Relaxed structures: InAl2P2As

Films of InAl2P2As with (010) faces were cut to different thicknesses. Each has the bulk's composition, and bare surfaces. Indices refer to the conventional cell of the ordered crystal (Cm). The in-plane lattice was held at the bulk's, and all atoms relaxed.

InAl2P2As (Cm), relaxed in HSE06:
{"group": "Cm", "cell": {"a": 13.282, "b": 4.017, "c": 5.683, "beta": 115.15}, "sites": [["Al", "2a", 0.1648, 0.5, 0.6755], ["Al", "2a", 0.4984, 0.5, 0.9926], ["As", "2a", 0.1581, 0, 0.4207], ["In", "2a", 0.3372, 0, 0.3326], ["P", "2a", 0.0076, 0.5, 0.7717], ["P", "2a", 0.3339, 0.5, 0.0569]]}

The (010) surface of InAl2P2As (Cm), 4.0 Å film, relaxed in HSE06:
12
Lattice="12.0233 -0.0009 0 -0.0179 5.6834 0 0 0 15.0054" pbc="T T F"
As 7.881 1.567 6.146
P 0.142 1.57 6.35
P 3.983 1.794 6.406
Al 5.989 2.64 7.219
In 10.032 2.608 7.173
Al 1.992 2.606 7.295
Al 7.994 5.447 7.711
In 4.011 5.45 7.832
Al 11.992 5.481 7.786
P 9.986 4.635 8.599
P 6.144 4.412 8.656
As 1.86 4.409 8.859

The (010) surface of InAl2P2As (Cm), 4.0 Å film, relaxed in PBEsol:
12
Lattice="11.9995 0.0001 0 -0.0174 5.6675 0 0 0 15.0054" pbc="T T F"
As 7.867 1.573 6.132
P 0.139 1.575 6.329
P 3.976 1.792 6.392
Al 5.98 2.627 7.239
In 10.011 2.593 7.194
Al 1.987 2.593 7.311
Al 7.978 5.427 7.694
In 4.003 5.426 7.811
Al 11.971 5.461 7.766
P 9.967 4.626 8.613
P 6.13 4.408 8.677
As 1.858 4.407 8.873

The (010) surface of InAl2P2As (Cm), 4.0 Å film, relaxed in r2SCAN:
12
Lattice="12.0277 -0.0005 0 -0.0177 5.6856 0 0 0 15.0054" pbc="T T F"
As 7.883 1.566 6.156
P 0.141 1.57 6.354
P 3.986 1.799 6.405
Al 5.993 2.641 7.216
In 10.034 2.607 7.181
Al 1.993 2.607 7.29
Al 7.998 5.45 7.716
In 4.012 5.45 7.824
Al 11.998 5.484 7.789
P 9.991 4.642 8.601
P 6.146 4.413 8.652
As 1.861 4.409 8.849

The (010) surface of InAl2P2As (Cm), 6.0 Å film, relaxed in HSE06:
18
Lattice="12.0233 -0.0009 0 -0.0179 5.6834 0 0 0 17.0108" pbc="T T F"
As 7.881 1.331 6.269
P 4.011 1.563 6.26
P 0.113 1.352 6.373
In 10.042 2.678 6.811
Al 2.02 2.571 6.873
Al 5.95 2.651 6.894
In 4.052 0.244 8.505
Al 7.992 0.193 8.505
Al 12.009 0.264 8.505
As 1.9 4.384 8.505
P 6.085 4.376 8.505
P 10.005 4.606 8.505
Al 2.02 2.571 10.138
Al 5.95 2.651 10.117
In 10.042 2.678 10.2
P 0.113 1.352 10.638
As 7.881 1.331 10.742
P 4.011 1.563 10.751

The (010) surface of InAl2P2As (Cm), 6.0 Å film, relaxed in PBEsol:
18
Lattice="11.9995 0.0001 0 -0.0174 5.6675 0 0 0 17.0108" pbc="T T F"
P 4.005 1.544 6.246
As 7.867 1.318 6.258
P 0.111 1.338 6.359
In 10.022 2.664 6.831
Al 2.018 2.557 6.887
Al 5.938 2.639 6.908
Al 7.975 0.215 8.505
In 4.046 0.267 8.505
Al 11.983 0.285 8.505
As 1.897 4.387 8.505
P 6.072 4.38 8.505
P 9.984 4.605 8.505
Al 2.018 2.557 10.123
Al 5.938 2.639 10.103
In 10.022 2.664 10.18
P 0.111 1.338 10.652
As 7.867 1.318 10.753
P 4.005 1.544 10.765

The (010) surface of InAl2P2As (Cm), 6.0 Å film, relaxed in r2SCAN:
18
Lattice="12.0277 -0.0005 0 -0.0177 5.6856 0 0 0 17.0108" pbc="T T F"
As 7.882 1.332 6.27
P 4.012 1.567 6.259
P 0.116 1.353 6.373
In 10.045 2.678 6.81
Al 2.02 2.574 6.867
Al 5.954 2.652 6.887
In 4.052 0.241 8.505
Al 7.994 0.192 8.505
Al 12.016 0.262 8.505
As 1.899 4.38 8.505
P 6.089 4.373 8.505
P 10.009 4.614 8.505
Al 2.02 2.574 10.144
Al 5.954 2.652 10.124
In 10.045 2.678 10.201
P 0.116 1.353 10.638
As 7.882 1.332 10.741
P 4.012 1.567 10.752

The (010) surface of InAl2P2As (Cm), 8.0 Å film, relaxed in HSE06:
24
Lattice="12.0233 -0.0009 0 -0.0179 5.6834 0 0 0 19.0163" pbc="T T F"
As 7.868 1.334 6.217
P 4.006 1.573 6.271
P 0.129 1.343 6.358
In 10.041 2.593 6.909
Al 2.018 2.527 6.99
Al 5.953 2.592 7.009
Al 7.992 0.085 8.34
In 4.048 0.165 8.401
Al 12.013 0.171 8.394
P 10.01 4.545 8.497
As 1.893 4.322 8.601
P 6.087 4.32 8.581
P 0.085 1.479 10.435
As 7.914 1.48 10.415
P 4.008 1.704 10.52
Al 5.993 3.013 10.623
In 10.05 3.006 10.615
Al 1.971 2.927 10.676
Al 8.021 5.368 12.026
Al 11.956 5.434 12.007
In 4.02 5.435 12.107
P 6.132 4.185 12.658
P 10.009 4.414 12.746
As 1.847 4.176 12.799

The (010) surface of InAl2P2As (Cm), 8.0 Å film, relaxed in PBEsol:
24
Lattice="11.9995 0.0001 0 -0.0174 5.6675 0 0 0 19.0163" pbc="T T F"
As 7.854 1.328 6.206
P 0.127 1.335 6.342
P 4 1.551 6.263
In 10.021 2.576 6.939
Al 2.017 2.509 7.012
Al 5.94 2.573 7.035
Al 7.975 0.097 8.336
In 4.04 0.173 8.409
Al 11.99 0.184 8.388
P 9.991 4.543 8.502
As 1.889 4.318 8.609
P 6.075 4.318 8.591
P 0.084 1.484 10.425
As 7.898 1.485 10.407
P 4 1.709 10.514
Al 5.981 3.018 10.628
In 10.031 3.007 10.607
Al 1.966 2.931 10.681
Al 8.008 5.342 12.004
Al 11.931 5.407 11.981
In 4.012 5.409 12.077
P 6.118 4.168 12.675
As 1.845 4.162 12.811
P 9.991 4.385 12.753

The (010) surface of InAl2P2As (Cm), 8.0 Å film, relaxed in r2SCAN:
24
Lattice="12.0277 -0.0005 0 -0.0177 5.6856 0 0 0 19.0163" pbc="T T F"
As 7.87 1.333 6.223
P 4.007 1.576 6.268
P 0.13 1.343 6.361
In 10.043 2.594 6.907
Al 2.019 2.532 6.979
Al 5.956 2.596 6.996
Al 7.994 0.085 8.345
In 4.048 0.164 8.4
Al 12.02 0.169 8.396
P 10.014 4.551 8.495
As 1.893 4.32 8.593
P 6.091 4.318 8.575
P 0.086 1.475 10.441
As 7.916 1.477 10.423
P 4.009 1.709 10.521
Al 5.997 3.012 10.621
In 10.053 3.007 10.616
Al 1.971 2.929 10.671
Al 8.024 5.375 12.037
Al 11.961 5.438 12.02
In 4.021 5.438 12.109
P 6.135 4.186 12.656
P 10.012 4.418 12.748
As 1.847 4.176 12.793

The (010) surface of InAl2P2As (Cm), 10.0 Å film, relaxed in HSE06:
30
Lattice="12.0233 -0.0009 0 -0.0179 5.6834 0 0 0 21.0217" pbc="T T F"
As 7.873 1.291 6.257
P 4.012 1.536 6.251
P 0.119 1.299 6.395
Al 2.021 2.494 6.944
In 10.04 2.573 6.894
Al 5.95 2.565 6.981
In 4.053 0.14 8.407
Al 7.988 0.084 8.412
Al 12.011 0.162 8.462
As 1.895 4.312 8.52
P 6.089 4.306 8.538
P 10.006 4.542 8.466
P 0.08 1.432 10.511
As 7.91 1.423 10.511
P 4.018 1.631 10.511
Al 1.991 2.865 10.511
Al 5.979 2.969 10.511
In 10.046 2.998 10.511
As 1.895 4.312 12.502
P 6.089 4.306 12.484
In 4.053 0.14 12.615
Al 7.988 0.084 12.61
Al 12.011 0.162 12.56
P 10.006 4.542 12.555
Al 5.95 2.565 14.041
Al 2.021 2.494 14.078
In 10.04 2.573 14.127
P 0.119 1.299 14.627
As 7.873 1.291 14.765
P 4.012 1.536 14.77

The (010) surface of InAl2P2As (Cm), 10.0 Å film, relaxed in PBEsol:
30
Lattice="11.9995 0.0001 0 -0.0174 5.6675 0 0 0 21.0217" pbc="T T F"
As 7.861 1.28 6.25
P 4.006 1.512 6.242
P 0.115 1.284 6.387
In 10.02 2.554 6.929
Al 2.021 2.472 6.965
Al 5.937 2.544 7.003
In 4.046 0.15 8.413
Al 7.971 0.096 8.413
Al 11.986 0.174 8.466
As 1.892 4.31 8.521
P 6.076 4.304 8.54
P 9.985 4.538 8.474
P 0.079 1.435 10.511
As 7.893 1.425 10.511
P 4.011 1.631 10.511
Al 1.988 2.866 10.511
Al 5.967 2.972 10.511
In 10.025 2.995 10.511
As 1.892 4.31 12.501
P 6.076 4.304 12.481
P 9.985 4.538 12.548
In 4.046 0.15 12.609
Al 7.971 0.096 12.608
Al 11.986 0.174 12.556
Al 5.937 2.544 14.018
Al 2.021 2.472 14.056
In 10.02 2.554 14.092
P 0.115 1.284 14.635
As 7.861 1.28 14.772
P 4.006 1.512 14.78

The (010) surface of InAl2P2As (Cm), 10.0 Å film, relaxed in r2SCAN:
30
Lattice="12.0277 -0.0005 0 -0.0177 5.6856 0 0 0 21.0217" pbc="T T F"
P 4.012 1.539 6.249
As 7.875 1.291 6.26
P 0.12 1.3 6.395
Al 2.022 2.498 6.936
In 10.042 2.574 6.893
Al 5.953 2.567 6.97
In 4.053 0.139 8.406
Al 7.99 0.084 8.414
Al 12.018 0.16 8.461
As 1.894 4.311 8.517
P 6.094 4.304 8.534
P 10.01 4.548 8.467
P 0.085 1.43 10.511
As 7.91 1.423 10.511
P 4.019 1.636 10.511
Al 1.991 2.869 10.511
Al 5.983 2.97 10.511
In 10.049 2.996 10.511
As 1.894 4.311 12.505
P 6.094 4.304 12.488
In 4.053 0.139 12.615
Al 7.99 0.084 12.608
Al 12.018 0.16 12.561
P 10.01 4.548 12.555
Al 2.022 2.498 14.085
Al 5.953 2.567 14.052
In 10.042 2.574 14.128
P 0.12 1.3 14.627
As 7.875 1.291 14.762
P 4.012 1.539 14.773
